Crystal record: Al6NAs5 (R3)

This crystal was modelled from Ga6PAs5 (R3; itself made from GaAs by substitution) by replacing Ga by Al, then replacing P by N.

We optimised the atoms and lattice with plane-wave HSE06 in VASP, keeping the symmetry. For comparison we relaxed it with r2SCAN (VASP) and the machine-learned potential MACE-MPA-0.

Computing times, on virtual CPUs of a shared Intel Xeon server
Method | k-points | One run
HSE06 (VASP) | 2×2×2 | 4.2 min on 1 CPU
r2SCAN (VASP) | 5×5×5 | 5 min on 2 CPUs
MACE-MPA-0 | n/a | under 1 s on 1 CPU
One run is the wall time to compute the 12-atom cell from scratch, at fixed geometry with those k-points, plus any analysis of its bands, orbitals and charges, which differs between methods. Semilocal runs correct the energies, forces and stresses of HSE06 (VASP) for a coarse k-mesh, and a single run's time leaves them out.

The HSE06 k-mesh is coarse, which can put its gap about 0.1 eV off.

The crystal is trigonal (R3). Its primitive cell in POSCAR format:
Al6NAs5
1.0
3.3222 1.9181 6.2874
-3.3222 1.9181 6.2874
0 -3.8362 6.2874
N Al As
1 6 5
Direct
0.7914 0.7914 0.7914
0.3238 0.3238 0.3238
0.1124 0.8156 0.5529
0.6856 0.6856 0.6856
0.5529 0.1124 0.8156
0.0074 0.0074 0.0074
0.8156 0.5529 0.1124
0.1345 0.1345 0.1345
0.2941 0.9404 0.6372
0.4526 0.4526 0.4526
0.6372 0.2941 0.9404
0.9404 0.6372 0.2941

Band gap (eV): HSE06 gives 1.23, r2SCAN gives 0.92
Formation energy (eV/atom): HSE06 gives −0.649, r2SCAN gives −0.661, MACE-MPA-0 gives −0.518
Volume per atom (Å³): HSE06 gives 20.03, r2SCAN gives 20.09, MACE-MPA-0 gives 20.66
Bulk modulus (GPa): HSE06 gives 87, r2SCAN gives 87, MACE-MPA-0 gives 77

In HSE06 the gap is nearly direct; the conduction edge is mainly Al s and As s. PBEsol in the program VASP disagrees on the band gap, giving 0.37 eV. PBEsol+D3(BJ) in the program Quantum ESPRESSO disagrees on the band gap, giving 0.40 eV.

At 0 K, PBEsol in the program VASP finds no imaginary vibration at the zone centre.